TaNbB4 (Cmmm)

This crystal was modelled from TaB2 (P6/mmm) by making a 1 + 1 superlattice of Ta and Nb (0001) planes, then rearranging the Nb and Ta atoms into a pattern of space group Cmmm.

Our DFT code relaxed the cell in r2SCAN, with our DFT code's soft PAW datasets, plane waves to 500 eV, Gaussian smearing of 0.1 eV. A copy was also relaxed with PBEsol (our DFT code) and the machine-learned potential PET-OMat-S.

Computing times, on virtual CPUs of a shared AMD EPYC server
Method | k-points | One run
r2SCAN (our DFT code) | 6×6×5 | 98 s on 1 CPU
r2SCAN (VASP) | 6×6×5 | not given
PBEsol (our DFT code) | 6×6×5 | 58 s on 1 CPU
r2SCAN+SOC (our DFT code) | 6×6×5 | 5.4 min on 4 CPUs
HSE06 (our DFT code) | 6×6×5 | 94 s on 8 CPUs
HSEsol+SOC (our DFT code) | 6×6×5 | 9.7 min on 16 CPUs
PET-OMat-S | n/a | under 1 s on 1 CPU
One run is the wall time to compute the 24-atom cell from scratch, at fixed geometry with those k-points, plus any analysis of its bands, orbitals and charges, which differs between methods.

The density of states is a broadened average over interpolated bands, and can be 20% or more from the value at the Fermi level itself. The k-mesh alone can make changes of about 3% in the density of states, so its trend here is hardly resolved.

Property | Method and value
Formation energy (eV/atom) | r2SCAN gives −0.723, PBEsol gives −0.757, PET-OMat-S gives −0.670
Volume per atom (Å³) | r2SCAN gives 9.17, PBEsol gives 9.06, PET-OMat-S gives 9.28
Bulk modulus (GPa) | PBEsol gives 311, PET-OMat-S gives 280
Density of states within 0.4 eV of E_F (states/eV per atom) | r2SCAN gives 0.30, PBEsol gives 0.31
Shear modulus (GPa) | PBEsol gives 213, PET-OMat-S gives 206

It has no band gap in r2SCAN, and the states at the Fermi level are mainly Nb d, Ta d and B p. It has none in HSE06 or HSEsol+SOC either.

At 0 K, PBEsol finds no imaginary vibration at the zone centre.

The crystal is orthorhombic, Cmmm (No. 65), with a = 6.188 Å, b = 10.716 Å, c = 6.640 Å. Its sites are B 16r (0.251, 0.0833, 0.249), 8n (0, 0.1669, 0.249), 8n (0, 0.3335, 0.249); Nb 2d (0, 0, 1/2), 4f (1/4, 1/4, 1/2), 2a (0, 0, 0); Ta 2c (0, 1/2, 1/2), 4e (1/4, 1/4, 0), 2b (0, 1/2, 0).